HoCo3BC3 (P63/m)

The starting structure is that of HfIr3B4 (P63/m), with Hf replaced by Ho, Ir replaced by Co, and the B on one of its sites replaced by C.

Method
VASP relaxed the atoms and the lattice in PBE, with PBE PAW potentials (B, C, Co, Ho_3), a 520 eV cutoff, Gaussian smearing of 0.1 eV and 4×4×8 k-points along the computed cell's own vectors. The spins are collinear and spin–orbit coupling is left out, so no moment has an orbital part. An atom's moment is the part within a sphere round it, so the atoms' moments needn't add up to the cell's.

Computing times, on virtual CPUs of a shared server
Method | k-points | Work | Runs | Total CPU time
PBE (VASP) | 4×4×8 | 1 cell of 16 atoms, relaxed | 5 | 67 min
A total includes any relaxation, mostly from another method's geometry, and further runs for band edges, spin states, other properties or references, whose cells and meshes can differ.

The 4f electrons of Ho are frozen in the core, as in Ho³⁺, so no computed moment includes theirs. By Hund's rules the free ion has 10 μB, from spin and orbit together, and a crystal's field can lower that. The PBE formation energy is against the pure elements, each relaxed by the same method, and has no fitted corrections. In a test on known compounds, such values lay typically 0.05 eV per atom from measured enthalpies, and over 0.18 in one case of ten.

Results
Property | Method and value
Net spin moment of the 16-atom cell, without the 4f electrons of Ho | PBE gives 0.00 μB
Formation energy | PBE gives 0.179 eV/atom
Volume | PBE gives 10.30 Å³ per atom

In PBE the state given has no atom with a moment of 0.1 μB or more, and no gap or one of under 0.1 eV. Its spins started with sizes of 2.5 μB on Co. The crystal was first relaxed from a start with parallel spins, and two other patterns of signs were then tried at that geometry. Both ended with much the same moments as the first. An order that wasn't tried may lie lower. The relaxation kept the symmetry of the atoms and their starting spins. Any distortions of under 0.02 Å were then averaged out.

As the formation energy is positive, the crystal is unstable against its elements in this method.

Structure
The crystal is hexagonal (P63/m). Its 16-atom cell in fractional coordinates:
a, b, c = 7.714, 7.714, 3.198 Å; α, β, γ = 90°, 90°, 120°
B 0 0 0.5
B 0 0 0
C 0.7009 0.6031 0.75
C 0.0978 0.7009 0.25
C 0.2991 0.3969 0.25
C 0.3969 0.0978 0.75
C 0.9022 0.2991 0.75
C 0.6031 0.9022 0.25
Co 0.7274 0.7491 0.25
Co 0.2509 0.9783 0.25
Co 0.9783 0.7274 0.75
Co 0.2726 0.2509 0.75
Co 0.7491 0.0217 0.75
Co 0.0217 0.2726 0.25
Ho 0.3333 0.6667 0.75
Ho 0.6667 0.3333 0.25

Spin moments in μB, without the 4f electrons of Ho, in the same order of atoms:
PBE: 0.00 0.00 0.00 0.00 0.00 0.00 0.00 0.00 0.00 0.00 0.00 0.00 0.00 0.00 0.00 0.00